Relaxed structures: In4Al12SnSb15

A second Sn atom was put on Sb sites at different distances from the first, in Sn-doped InAl3Sb4. All runs used one cell of 32 atoms, in which the atoms and the lattice relaxed.

In4Al12SnSb15 (Imm2), relaxed in r2SCAN:
{"group": "Imm2", "cell": {"a": 8.809, "b": 8.854, "c": 25.312}, "sites": [["Al", "4c", 0.2469, 0, 0.3778], ["Al", "4c", 0.2477, 0, 0.1222], ["Al", "4c", 0.2484, 0.5, 0.1204], ["Al", "4c", 0.2494, 0.5, 0.3791], ["Al", "4d", 0, 0.2475, 0.4999], ["Al", "4d", 0, 0.2501, 0.9998], ["In", "4d", 0, 0.2476, 0.7487], ["In", "4d", 0, 0.2519, 0.2506], ["Sb", "2a", 0, 0, 0.1833], ["Sb", "2a", 0, 0, 0.6795], ["Sb", "2a", 0, 0, 0.9396], ["Sb", "2b", 0, 0.5, 0.1814], ["Sb", "2b", 0, 0.5, 0.4401], ["Sb", "2b", 0, 0.5, 0.6814], ["Sb", "2b", 0, 0.5, 0.939], ["Sb", "8e", 0.2477, 0.2491, 0.8187], ["Sb", "8e", 0.2495, 0.248, 0.061], ["Sn", "2a", 0, 0, 0.44]]}

In4Al12SnSb15 (Imm2), relaxed in PBEsol:
{"group": "Imm2", "cell": {"a": 8.785, "b": 8.823, "c": 25.158}, "sites": [["Al", "4c", 0.2467, 0, 0.878], ["Al", "4c", 0.2474, 0, 0.6223], ["Al", "4c", 0.2481, 0.5, 0.6204], ["Al", "4c", 0.2493, 0.5, 0.879], ["Al", "4d", 0, 0.2472, 0.9998], ["Al", "4d", 0, 0.2504, 0.4998], ["In", "4d", 0, 0.2473, 0.2486], ["In", "4d", 0, 0.252, 0.7509], ["Sb", "2a", 0, 0, 0.1794], ["Sb", "2a", 0, 0, 0.4395], ["Sb", "2a", 0, 0, 0.6837], ["Sb", "2b", 0, 0.5, 0.1815], ["Sb", "2b", 0, 0.5, 0.4387], ["Sb", "2b", 0, 0.5, 0.6816], ["Sb", "2b", 0, 0.5, 0.9402], ["Sb", "8e", 0.2474, 0.2493, 0.3185], ["Sb", "8e", 0.2496, 0.2479, 0.5609], ["Sn", "2a", 0, 0, 0.9398]]}

In2Al6SnSb7 (C2), close pair, relaxed in r2SCAN:
{"group": "C2", "cell": {"a": 12.479, "b": 12.568, "c": 14.013, "beta": 115.85}, "sites": [["Al", "2b", 0, 0.5002, 0.5], ["Al", "2b", 0, 0.995, 0.5], ["Al", "4c", 0.1204, 0.2507, 0.7414], ["Al", "4c", 0.1245, 0.9991, 0.258], ["Al", "4c", 0.1246, 0.7477, 0.7438], ["Al", "4c", 0.1289, 0.4998, 0.2585], ["Al", "4c", 0.2497, 0.248, 0.5012], ["In", "2a", 0, 0.252, 0], ["In", "2a", 0, 0.7472, 0], ["In", "4c", 0.2493, 0.0008, 0.9984], ["Sb", "4c", 0.0576, 0.3775, 0.8627], ["Sb", "4c", 0.0576, 0.8734, 0.8628], ["Sb", "4c", 0.0623, 0.6261, 0.3777], ["Sb", "4c", 0.1866, 0.8736, 0.6212], ["Sb", "4c", 0.1876, 0.3775, 0.6213], ["Sb", "4c", 0.19, 0.1241, 0.1368], ["Sb", "4c", 0.1946, 0.6267, 0.1395], ["Sn", "4c", 0.0631, 0.1278, 0.3823]]}

In2Al6SnSb7 (C2), close pair, relaxed in PBEsol:
{"group": "C2", "cell": {"a": 12.439, "b": 12.504, "c": 13.965, "beta": 115.95}, "sites": [["Al", "2b", 0, 0, 0.5], ["Al", "2b", 0, 0.4961, 0.5], ["Al", "4c", 0.1199, 0.7507, 0.7411], ["Al", "4c", 0.1247, 0.4999, 0.2576], ["Al", "4c", 0.1249, 0.2479, 0.7441], ["Al", "4c", 0.1288, 0.9996, 0.2588], ["Al", "4c", 0.2497, 0.748, 0.5012], ["In", "2a", 0, 0.2472, 0], ["In", "2a", 0, 0.7521, 0], ["In", "4c", 0.2494, 0.5009, 0.9977], ["Sb", "4c", 0.0574, 0.3733, 0.863], ["Sb", "4c", 0.0578, 0.8774, 0.863], ["Sb", "4c", 0.0621, 0.1262, 0.3777], ["Sb", "4c", 0.1864, 0.3736, 0.621], ["Sb", "4c", 0.1877, 0.8774, 0.6215], ["Sb", "4c", 0.1902, 0.6239, 0.1358], ["Sb", "4c", 0.1945, 0.1267, 0.14], ["Sn", "4c", 0.0636, 0.627, 0.382]]}

In2Al6SnSb7 (Imm2), middle pair, relaxed in r2SCAN:
{"group": "Imm2", "cell": {"a": 8.729, "b": 8.842, "c": 25.598}, "sites": [["Al", "4c", 0.2477, 0.5, 0.2511], ["Al", "4c", 0.2478, 0.5, 0.7481], ["Al", "4d", 0, 0.2468, 0.6297], ["Al", "4d", 0, 0.2479, 0.3711], ["Al", "4d", 0, 0.2513, 0.1274], ["Al", "4d", 0, 0.253, 0.8709], ["In", "4c", 0.2374, 0.5, 0.5002], ["In", "4c", 0.2482, 0, 0.4986], ["Sb", "2a", 0, 0, 0.0677], ["Sb", "2a", 0, 0, 0.3101], ["Sb", "2a", 0, 0, 0.5689], ["Sb", "2a", 0, 0, 0.8111], ["Sb", "2b", 0, 0.5, 0.0674], ["Sb", "2b", 0, 0.5, 0.3125], ["Sb", "8e", 0.2474, 0.2533, 0.1896], ["Sb", "8e", 0.2495, 0.2483, 0.9314], ["Sn", "2b", 0, 0.5, 0.5741], ["Sn", "2b", 0, 0.5, 0.8103]]}

In2Al6SnSb7 (Imm2), middle pair, relaxed in PBEsol:
{"group": "Imm2", "cell": {"a": 8.684, "b": 8.807, "c": 25.501}, "sites": [["Al", "4c", 0.2474, 0, 0.2512], ["Al", "4c", 0.2475, 0, 0.748], ["Al", "4d", 0, 0.2467, 0.8707], ["Al", "4d", 0, 0.2488, 0.127], ["Al", "4d", 0, 0.2526, 0.3712], ["Al", "4d", 0, 0.2539, 0.6299], ["In", "4c", 0.2364, 0, 0.5003], ["In", "4c", 0.2482, 0.5, 0.4984], ["Sb", "2a", 0, 0, 0.0671], ["Sb", "2a", 0, 0, 0.3129], ["Sb", "2b", 0, 0.5, 0.0672], ["Sb", "2b", 0, 0.5, 0.3099], ["Sb", "2b", 0, 0.5, 0.5687], ["Sb", "2b", 0, 0.5, 0.8112], ["Sb", "8e", 0.247, 0.2465, 0.1897], ["Sb", "8e", 0.2493, 0.2521, 0.9316], ["Sn", "2a", 0, 0, 0.5745], ["Sn", "2a", 0, 0, 0.8102]]}

In2Al6SnSb7 (Imm2), far pair, relaxed in r2SCAN:
{"group": "Imm2", "cell": {"a": 8.734, "b": 8.841, "c": 25.583}, "sites": [["Al", "4c", 0.2496, 0.5, 0.2495], ["Al", "4c", 0.25, 0.5, 0.7499], ["Al", "4d", 0, 0.2494, 0.6297], ["Al", "4d", 0, 0.2508, 0.8709], ["Al", "4d", 0, 0.2522, 0.3712], ["Al", "4d", 0, 0.2528, 0.1272], ["In", "4c", 0.2385, 0, 0.498], ["In", "4c", 0.247, 0.5, 0.5006], ["Sb", "2a", 0, 0, 0.0691], ["Sb", "2a", 0, 0, 0.3122], ["Sb", "2a", 0, 0, 0.8102], ["Sb", "2b", 0, 0.5, 0.0659], ["Sb", "2b", 0, 0.5, 0.3104], ["Sb", "2b", 0, 0.5, 0.5711], ["Sb", "8e", 0.2473, 0.249, 0.1897], ["Sb", "8e", 0.2494, 0.247, 0.9313], ["Sn", "2a", 0, 0, 0.5719], ["Sn", "2b", 0, 0.5, 0.811]]}

In2Al6SnSb7 (Imm2), far pair, relaxed in PBEsol:
{"group": "Imm2", "cell": {"a": 8.689, "b": 8.808, "c": 25.487}, "sites": [["Al", "4c", 0.2497, 0.5, 0.2494], ["Al", "4c", 0.2499, 0, 0.2501], ["Al", "4d", 0, 0.2494, 0.6298], ["Al", "4d", 0, 0.251, 0.8707], ["Al", "4d", 0, 0.2523, 0.3712], ["Al", "4d", 0, 0.2535, 0.1269], ["In", "4c", 0.2379, 0, 0.4978], ["In", "4c", 0.2469, 0.5, 0.5007], ["Sb", "2a", 0, 0, 0.0691], ["Sb", "2a", 0, 0, 0.3124], ["Sb", "2a", 0, 0, 0.8102], ["Sb", "2b", 0, 0.5, 0.0652], ["Sb", "2b", 0, 0.5, 0.3104], ["Sb", "2b", 0, 0.5, 0.5712], ["Sb", "8e", 0.2469, 0.2488, 0.1898], ["Sb", "8e", 0.2492, 0.2466, 0.9315], ["Sn", "2a", 0, 0, 0.5719], ["Sn", "2b", 0, 0.5, 0.811]]}
